Relaxed structures: Sc2NiAl

The outermost plane of Al on both faces of a (110) film of Sc2NiAl was replaced by Mg, Ga or In. The film has 16 atoms in its cell. They relaxed, at the in-plane lattice that an earlier step gave it.

A (110) film of Sc2NiAl, about 9 Å thick, relaxed in PBEsol:
16
Lattice="6.6447 0 0 0 4.535 0 0 0 19.7997" pbc="T T F"
Sc 1.51 2.267 6.445
Sc 5.135 2.267 6.445
Al 3.322 0 6.539
Ni 0 0 6.793
Ni 0 2.267 8.572
Al 3.322 2.267 8.716
Sc 1.488 0 8.8
Sc 5.157 0 8.8
Sc 1.488 2.267 11
Sc 5.157 2.267 11
Al 3.322 0 11.084
Ni 0 0 11.228
Ni 0 2.267 13.007
Al 3.322 2.267 13.261
Sc 1.51 0 13.355
Sc 5.135 0 13.355

A (110) film of Sc2NiAl, about 9 Å thick, relaxed in r2SCAN:
16
Lattice="6.6447 0 0 0 4.535 0 0 0 19.7997" pbc="T T F"
Sc 1.512 2.267 6.392
Sc 5.132 2.267 6.392
Al 3.322 0 6.494
Ni 0 0 6.756
Ni 0 2.267 8.57
Al 3.322 2.267 8.694
Sc 1.495 0 8.787
Sc 5.15 0 8.787
Sc 1.495 2.267 11.013
Sc 5.15 2.267 11.013
Al 3.322 0 11.106
Ni 0 0 11.23
Ni 0 2.267 13.044
Al 3.322 2.267 13.306
Sc 1.512 0 13.408
Sc 5.132 0 13.408

A (110) film of Sc2NiAl, about 9 Å thick, with Mg for the outermost Al, relaxed in PBEsol:
16
Lattice="6.6447 0 0 0 4.535 0 0 0 19.9106" pbc="T T F"
Mg 3.322 0 6.287
Sc 1.446 2.267 6.552
Sc 5.199 2.267 6.552
Ni 0 0 6.818
Ni 0 2.267 8.722
Sc 1.514 0 8.829
Sc 5.131 0 8.829
Al 3.322 2.267 8.754
Sc 1.514 2.267 11.082
Sc 5.131 2.267 11.082
Ni 0 0 11.188
Al 3.322 0 11.156
Ni 0 2.267 13.093
Sc 1.446 0 13.358
Sc 5.199 0 13.358
Mg 3.322 2.267 13.624

A (110) film of Sc2NiAl, about 9 Å thick, with Mg for the outermost Al, relaxed in r2SCAN:
16
Lattice="6.6447 0 0 0 4.535 0 0 0 19.9106" pbc="T T F"
Mg 3.322 0 6.228
Sc 1.452 2.267 6.498
Sc 5.192 2.267 6.498
Ni 0 0 6.78
Ni 0 2.267 8.715
Al 3.322 2.267 8.738
Sc 1.518 0 8.809
Sc 5.127 0 8.809
Sc 1.518 2.267 11.102
Sc 5.127 2.267 11.102
Ni 0 0 11.196
Al 3.322 0 11.173
Ni 0 2.267 13.131
Sc 1.452 0 13.412
Sc 5.192 0 13.412
Mg 3.322 2.267 13.682

A (110) film of Sc2NiAl, about 9 Å thick, with Ga for the outermost Al, relaxed in PBEsol:
16
Lattice="6.6447 0 0 0 4.535 0 0 0 19.9106" pbc="T T F"
Sc 1.54 2.267 6.504
Sc 5.105 2.267 6.504
Ga 3.322 0 6.649
Ni 0 0 6.855
Ni 0 2.267 8.585
Sc 1.483 0 8.845
Sc 5.161 0 8.845
Al 3.322 2.267 8.814
Al 3.322 0 11.097
Sc 1.483 2.267 11.066
Sc 5.161 2.267 11.066
Ni 0 0 11.325
Ni 0 2.267 13.055
Ga 3.322 2.267 13.262
Sc 1.54 0 13.407
Sc 5.105 0 13.407

A (110) film of Sc2NiAl, about 9 Å thick, with Ga for the outermost Al, relaxed in r2SCAN:
16
Lattice="6.6447 0 0 0 4.535 0 0 0 19.9106" pbc="T T F"
Sc 1.54 2.267 6.451
Sc 5.104 2.267 6.451
Ga 3.322 0 6.601
Ni 0 0 6.815
Ni 0 2.267 8.573
Sc 1.487 0 8.83
Sc 5.158 0 8.83
Al 3.322 2.267 8.798
Al 3.322 0 11.113
Sc 1.487 2.267 11.08
Sc 5.158 2.267 11.08
Ni 0 0 11.338
Ni 0 2.267 13.095
Ga 3.322 2.267 13.31
Sc 1.54 0 13.459
Sc 5.104 0 13.459

A (110) film of Sc2NiAl, about 9 Å thick, with In for the outermost Al, relaxed in PBEsol:
16
Lattice="6.6447 0 0 0 4.535 0 0 0 19.9106" pbc="T T F"
In 3.322 0 6.407
Sc 1.479 2.267 6.5
Sc 5.165 2.267 6.5
Ni 0 0 6.841
Ni 0 2.267 8.64
Sc 1.486 0 8.85
Sc 5.159 0 8.85
Al 3.322 2.267 8.794
Al 3.322 0 11.116
Sc 1.486 2.267 11.061
Sc 5.159 2.267 11.061
Ni 0 0 11.27
Ni 0 2.267 13.07
Sc 1.479 0 13.41
Sc 5.165 0 13.41
In 3.322 2.267 13.504

A (110) film of Sc2NiAl, about 9 Å thick, with In for the outermost Al, relaxed in r2SCAN:
16
Lattice="6.6447 0 0 0 4.535 0 0 0 19.9106" pbc="T T F"
In 3.322 0 6.338
Sc 1.482 2.267 6.452
Sc 5.163 2.267 6.452
Ni 0 0 6.804
Ni 0 2.267 8.637
Sc 1.493 0 8.833
Sc 5.152 0 8.833
Al 3.322 2.267 8.781
Al 3.322 0 11.13
Sc 1.493 2.267 11.078
Sc 5.152 2.267 11.078
Ni 0 0 11.273
Ni 0 2.267 13.107
Sc 1.482 0 13.459
Sc 5.163 0 13.459
In 3.322 2.267 13.572
